Relaxed structures: TiGa

Films of TiGa were cut with (110) or (101) faces. Each has the bulk's composition, and bare surfaces. Indices refer to the conventional cell of the ordered crystal (P4/mmm). On the cubic axes of the simpler crystal in which Ti and Ga aren't told apart, (110) is of the type {100} and (101) is of the type {111}. The in-plane lattice was held at the bulk's, and all atoms relaxed.

The (110) surface of TiGa (P4/mmm), 9.8 Å film, relaxed in PBEsol (Quantum ESPRESSO):
10
Lattice="3.9312 0 0 0 3.9031 0 0 0 20.8624" pbc="T T F"
Ga 1.966 0 6.47
Ti 0 1.952 6.526
Ga 0 0 8.415
Ti 1.966 1.952 8.491
Ga 1.966 0 10.431
Ti 0 1.952 10.431
Ga 0 0 12.447
Ti 1.966 1.952 12.372
Ti 0 1.952 14.336
Ga 1.966 0 14.392

The (101) surface of TiGa (P4/mmm), 9.1 Å film, relaxed in PBEsol (Quantum ESPRESSO):
8
Lattice="4.7918 0 0 0 2.7798 0 0 0 19.7927" pbc="T T F"
Ga 1.653 0 6.371
Ti 4.034 1.39 6.57
Ga 3.231 0 8.766
Ti 0.842 1.39 8.779
Ga 0.04 0 11.027
Ti 2.429 1.39 11.014
Ti 4.028 1.39 13.222
Ga 1.618 0 13.422
